Crystal record: Cr3Mn3As2 (C2)

The starting structure is that of Cr3Mn3P2 (C2), with P replaced by As.

VASP relaxed the atoms and the lattice in PBE, with PBE PAW potentials (Cr_pv, Mn_pv, As), a 520 eV cutoff, Gaussian smearing of 0.1 eV and 6×6×6 k-points along the computed cell's own vectors. The spins are collinear and spin–orbit coupling is left out, so no moment has an orbital part. An atom's moment is the part within a sphere round it, so the atoms' moments needn't add up to the cell's. In a test, such moments on V to Ni lay typically 0.2 to 0.4 μB from measured ordered moments. In a test, a search of spin orders like the one below ended with antiparallel spins for three in four known antiferromagnets, and with parallel ones for seven in eight ferromagnets.

Computing times, on virtual CPUs of a shared Intel Xeon server
Method | k-points | Work | Runs | Total CPU time
PBE (VASP) | 6×6×6 | 1 cell of 16 atoms, relaxed | 7 | 51 h
A total includes any relaxation, mostly from another method's geometry, and further runs for band edges, spin states, other properties or references, whose cells and meshes can differ.

The PBE formation energy is against the pure elements, each relaxed by the same method, and has no fitted corrections. In a test on known compounds, such values lay typically 0.05 eV per atom from measured enthalpies, and over 0.18 in one case of ten. It doesn't show whether the crystal is stable against other compounds.

Net spin moment of the 16-atom cell: PBE gives 2.52 μB
Formation energy: PBE gives −0.007 eV/atom
Volume: PBE gives 12.72 Å³ per atom

In PBE the state given has antiparallel spins that don't cancel, and no gap or one of under 0.1 eV. Its spins started with sizes of 3 μB on Cr and 4 μB on Mn. The crystal was first relaxed from a start with parallel spins, and one other pattern of signs was then tried at that geometry. The first state is the one given. The other had antiparallel spins that cancel, and lay 19 meV per atom of Cr or Mn above it. An order that wasn't tried may lie lower. The relaxation kept the symmetry of the atoms and their starting spins. Any distortions of under 0.02 Å were then averaged out.

The crystal is monoclinic (C2). Its 16-atom cell in fractional coordinates:
a, b, c = 4.723, 6.992, 6.962 Å; α, β, γ = 83.61°, 109.83°, 109.74°
Cr 0.8868 0.0244 0.1752
Cr 0.6872 0.9756 0.8248
Cr 0.2909 0.1728 0.9767
Cr 0.1413 0.8272 0.0233
Cr 0.4338 0.0455 0.3818
Cr 0.0065 0.9545 0.6182
Mn 0.9457 0.389 0.954
Mn 0.6028 0.611 0.046
Mn 0.0375 0.6818 0.3805
Mn 0.9751 0.3182 0.6195
Mn 0.3415 0.3797 0.3173
Mn 0.6445 0.6202 0.6827
As 0.5493 0.7509 0.3334
As 0.465 0.2491 0.6666
As 0.7875 0.3325 0.2502
As 0.2047 0.6675 0.7498

Spin moments in μB, in the same order of atoms:
PBE: 0.12 0.12 −0.27 −0.27 −0.46 −0.46 2.00 2.00 2.03 2.03 −2.14 −2.14 0.00 0.00 −0.02 −0.02